Relaxed structures: Sc2InN3

The Sc and In atoms of Sc2InN3 were arranged in different patterns on the sites that they share. All patterns used one cell of 12 atoms with 6 of these sites, and the atoms and the lattice relaxed.

Sc2InN3 (C2/c), relaxed in PBEsol (GPAW):
{"group": "C2/c", "cell": {"a": 5.535, "b": 9.602, "c": 5.563, "beta": 109.61}, "sites": [["In", "4e", 0, 0.417, 0.75], ["N", "4c", 0.25, 0.25, 0], ["N", "8f", 0.2372, 0.088, 0.5033], ["Sc", "4e", 0, 0.0845, 0.75], ["Sc", "4e", 0, 0.2496, 0.25]]}

Sc2InN3 (C2/m), relaxed in PBEsol (GPAW):
{"group": "C2/m", "cell": {"a": 5.559, "b": 9.623, "c": 5.526, "beta": 109.67}, "sites": [["In", "4g", 0, 0.3334, 0], ["N", "4i", 0.2381, 0, 0.742], ["N", "8j", 0.2489, 0.1622, 0.2612], ["Sc", "2a", 0, 0, 0], ["Sc", "2d", 0, 0.5, 0.5], ["Sc", "4h", 0, 0.1662, 0.5]]}
